Relaxed structures from a DFT study of S on Te's site in GeTe (R3m)

They can include metastable forms and reference structures, such as a clean host or a free molecule. Learned potentials proposed many of the starting structures, and made any amorphous part.

A periodic cell (Ge25STe24, charge -1, net moment 1 μB), relaxed in DD-RSH-CAM:
50
Lattice="0 0 -10.8076 10.4285 6.0209 -3.6025 0 -12.0418 -3.6025" pbc="T T T"
Te 10.424 -3.617 -16.555
Ge 8.501 -5.011 -14.312
Te 2.096 -6.024 -12.964
Te 4.153 -2.388 -12.982
Te 4.091 -9.677 -12.851
Te 6.229 -6.048 -12.934
Te 8.359 -2.433 -12.935
Te 6.258 1.209 -12.945
Te 8.313 4.798 -12.903
Ge 6.295 3.635 -10.953
Ge 2.079 -3.623 -10.877
Ge 6.29 -3.619 -10.858
Ge 4.141 0.005 -10.878
Ge 8.336 -0.017 -10.904
Ge 0.002 -7.216 -10.844
Ge 4.196 -7.237 -10.849
Ge 10.34 3.847 -10.711
Te 2.078 -1.201 -9.351
Te 6.261 -1.195 -9.361
Te 2.084 -8.447 -9.338
Te 6.277 -8.415 -9.325
Te 0.003 -4.797 -9.341
Te 4.177 -4.815 -9.338
Te 8.346 -4.834 -9.348
Te 8.305 2.399 -9.331
S 10.144 5.857 -9.301
Ge 8.471 4.891 -7.466
Ge 2.168 1.252 -7.406
Ge 0.012 -9.629 -7.27
Ge 2.095 -6.002 -7.29
Ge 6.27 -6.031 -7.276
Ge 8.334 -2.412 -7.277
Ge 4.18 -2.413 -7.242
Ge 6.261 1.232 -7.246
Te 0.007 -7.248 -5.779
Te 4.175 -7.226 -5.742
Te 2.07 -3.583 -5.731
Te 6.277 -3.617 -5.738
Te 4.154 0.008 -5.739
Te 8.35 0.001 -5.737
Te 10.416 3.627 -5.744
Ge 0.056 -12.007 -3.721
Ge 2.073 -8.461 -3.674
Ge 0.012 -4.785 -3.652
Ge 4.152 -4.812 -3.7
Ge 2.097 -1.196 -3.671
Ge 6.276 -1.204 -3.689
Ge 4.243 2.449 -3.744
Ge 8.339 2.423 -3.677
Te 2.098 1.209 -2.109

A periodic cell (Ge25STe24, charge -2), relaxed in DD-RSH-CAM:
50
Lattice="0 0 -10.8076 10.4285 6.0209 -3.6025 0 -12.0418 -3.6025" pbc="T T T"
Ge 8.587 -5.002 -14.336
Te 2.092 -6.025 -12.963
Te 4.142 -2.389 -12.981
Te 0.015 -9.651 -12.934
Te 6.234 -6.056 -12.909
Te 8.356 -2.443 -12.931
Te 6.237 1.212 -12.928
Te 10.424 1.223 -12.941
Te 8.283 4.781 -12.88
S 10.115 -6.201 -12.799
Ge 4.23 -7.223 -10.899
Ge 2.083 -3.602 -10.878
Ge 6.308 -3.629 -10.868
Ge 4.164 0.037 -10.922
Ge 8.342 0.006 -10.901
Ge 6.263 3.615 -10.948
Ge 0.016 -7.215 -10.844
Ge 10.394 3.925 -10.735
Te 6.256 -1.195 -9.36
Te 2.065 -8.466 -9.325
Te 6.239 -8.438 -9.289
Te 4.168 -4.824 -9.339
Te 8.33 -4.846 -9.323
Te 2.078 -1.182 -9.332
Te 8.301 2.407 -9.306
Te 4.047 2.337 -9.235
Ge 2.065 1.19 -7.403
Ge 8.449 4.878 -7.447
Ge 0.039 -9.625 -7.299
Ge 2.107 -6.017 -7.307
Ge 6.295 -6.041 -7.306
Ge 8.349 -2.419 -7.274
Ge 6.294 1.256 -7.301
Ge 4.188 -2.399 -7.242
Te 0.001 -7.259 -5.776
Te 4.166 -7.246 -5.723
Te 2.062 -3.582 -5.726
Te 6.27 -3.625 -5.734
Te 4.128 0 -5.721
Te 8.334 0.001 -5.736
Te 10.397 3.617 -5.721
Ge 4.254 2.454 -3.778
Ge 2.113 -8.454 -3.716
Ge 0.013 -4.762 -3.664
Ge 4.175 -4.82 -3.696
Ge 2.116 -1.171 -3.699
Ge 6.272 -1.186 -3.706
Ge 8.347 2.45 -3.706
Te 2.081 1.202 -2.083
Ge 0.076 0.044 -0.136
